Mo4S7Se (Cm)

The starting structure is that of MoS2 (P6_3/mmc), with 1/8 of the S replaced by Se in one ordered arrangement.

PBE+D3(BJ): plane-wave DFT (VASP), gave the structure
LDA: plane-wave DFT (GPAW), at the PBE+D3(BJ) geometry

Computing times, on virtual CPUs of a shared server
Method | k-points | One run
PBE+D3(BJ) (VASP) | 9×6×9 | not given
LDA (GPAW) | 9×6×9 | 11 min on 8 CPUs
One run is the wall time to compute the 12-atom cell from scratch, at fixed geometry with those k-points, plus any analysis of its bands, orbitals and charges, which differs between methods.

The formation energy's elemental references include the S8 molecule.

The crystal is monoclinic (Cm). Its primitive cell in POSCAR format:
Mo4S7Se
1.0
0 3.1638 0
-1.1077 0 5.3639
11.3656 -1.5819 5.1462
S Se Mo
7 1 4
Direct
0.6899 0.9769 0.3798
0.3085 0.0243 0.6171
0.5618 0.1043 0.1236
0.437 0.8962 0.8741
0.19 0.4766 0.38
0.8096 0.5241 0.6193
0.0617 0.6058 0.1234
0.9439 0.3894 0.8877
0.873 0.7962 0.7459
0.1258 0.2078 0.2516
0.3729 0.2912 0.7457
0.6259 0.7073 0.2518

Property | Method and value
Band gap (eV) | PBE+D3(BJ) gives 0.75, LDA gives 0.66
Formation energy (eV/atom) | PBE+D3(BJ) gives −0.965
Volume per atom (Å³) | PBE+D3(BJ) gives 17.58
Harmonic-mean hole mass (m_e) | PBE+D3(BJ) gives 0.75, LDA gives 0.74

In PBE+D3(BJ) the gap is indirect; the valence edge is mainly Mo d and S p; the conduction edge is mainly Mo d. The tight-binding model GFN1-xTB disagrees on the harmonic-mean hole mass, giving 1.22 m_e.